Computed properties of ScTaS4 (P21)

This crystal was derived from ScTaSe4 (P21; itself made from ZrO2 by substitution) by replacing Se by S.

How was it computed?
PBE: plane-wave DFT (VASP), gave the structure
PET-OMat-S: machine-learned potential, relaxed for itself

Computing times, on virtual CPUs of a shared server
Method | k-points | One run
PBE (VASP) | 5×5×5 | 3.4 min on 2 CPUs
PET-OMat-S | n/a | under 1 s on 1 CPU
One run is the wall time to compute the 12-atom cell from scratch, at fixed geometry with those k-points, plus any analysis of its bands, orbitals and charges, which differs between methods.

The formation energy's elemental references include the S8 molecule.

What does the calculation predict?
Property | PBE | PET-OMat-S
Band gap (eV) | 0.57 | n/a
Formation energy (eV/atom) | −1.202 | −1.207
Volume per atom (Å³) | 19.64 | 19.83
Bulk modulus (GPa) | n/a | 74
Harmonic-mean electron mass (m_e) | 0.640 | n/a
Harmonic-mean hole mass (m_e) | 0.41 | n/a

In PBE the gap is indirect; the valence edge is mainly S p; the conduction edge is mainly Ta d and Sc d.

What is known of its stability?
At 0 K, PET-OMat-S finds no imaginary vibration at the zone centre.

Where are the atoms?
{"space_group": "P21 (No. 4)", "abc_angstrom": [6.04, 6.219, 6.353], "angles": [90, 98.97, 90], "sites": [["Sc", "2a", 0.2882, 0.4453, 0.4486], ["S", "2a", 0.0953, 0.1304, 0.5853], ["S", "2a", 0.0684, 0.3432, 0.071], ["S", "2a", 0.4283, 0.7761, 0.2299], ["S", "2a", 0.5757, 0.2363, 0.2388], ["Ta", "2a", 0.29, 0.0686, 0.953]]}

Sc has 7 S at 2.50 to 2.72 Å; Ta has 7 S at 2.36 to 2.59 Å.